Crystal record: Sc2TiSbO6 (R3)

Sc2TiSbO6 was derived from Sc2TiBiO6 (R3; itself made from BiFeO3 by substitution) by replacing Bi by Sb.

We optimised the atoms and lattice with plane-wave r2SCAN in VASP, keeping the symmetry. For comparison we relaxed it with PBEsol (VASP) and the machine-learned potential MACE-MPA-0.

Computing times, on virtual CPUs of a shared Intel Xeon server
Method | k-points | One run
r2SCAN (VASP) | 7×7×7 | 5.3 min on 6 CPUs
PBEsol (VASP) | 7×7×7 | 5.1 min on 2 CPUs
MACE-MPA-0 | n/a | under 1 s on 1 CPU
One run is the wall time to compute the 10-atom cell from scratch, at fixed geometry with those k-points, plus any analysis of its bands, orbitals and charges, which differs between methods.

Spin-orbit coupling is left out of the properties listed below, though the crystal holds Sb. The spins were started parallel, and another order may lie lower.

data_Sc2TiSbO6
_symmetry_space_group_name_H-M 'R3'
_symmetry_Int_Tables_number 146
_cell_length_a 5.447
_cell_length_b 5.447
_cell_length_c 14.457
_cell_angle_alpha 90
_cell_angle_beta 90
_cell_angle_gamma 120
loop_
_atom_site_label
_atom_site_fract_x
_atom_site_fract_y
_atom_site_fract_z
O1 0.3624 0.2808 0.2173
O2 0.3219 0.0068 0.0363
Sc1 0 0 0.7736
Sc2 0 0 0.2967
Ti1 0 0 0.9828
Sb1 0 0 0.5322

Sc has 6 O at 2.10 to 2.21 Å; Ti has 6 O at 1.90 to 2.10 Å; Sb has 3 O at 2.20 Å.

Property | r2SCAN | PBEsol | MACE-MPA-0
Band gap (eV) | 0.71 | 0.17 | n/a
Formation energy (eV/atom) | −2.979 | −2.819 | −2.875
Spin moment per atom (μB) | 0.10 | 0.10 | n/a
Volume per atom (Å³) | 12.38 | 12.13 | 12.55
Bulk modulus (GPa) | n/a | n/a | 142
Harmonic-mean hole mass (m_e) | 4.68 | n/a | n/a

In r2SCAN the valence edge is mainly Ti d, Sb p and O p.

At 0 K, MACE-MPA-0 finds no imaginary vibration in a supercell of 80 atoms.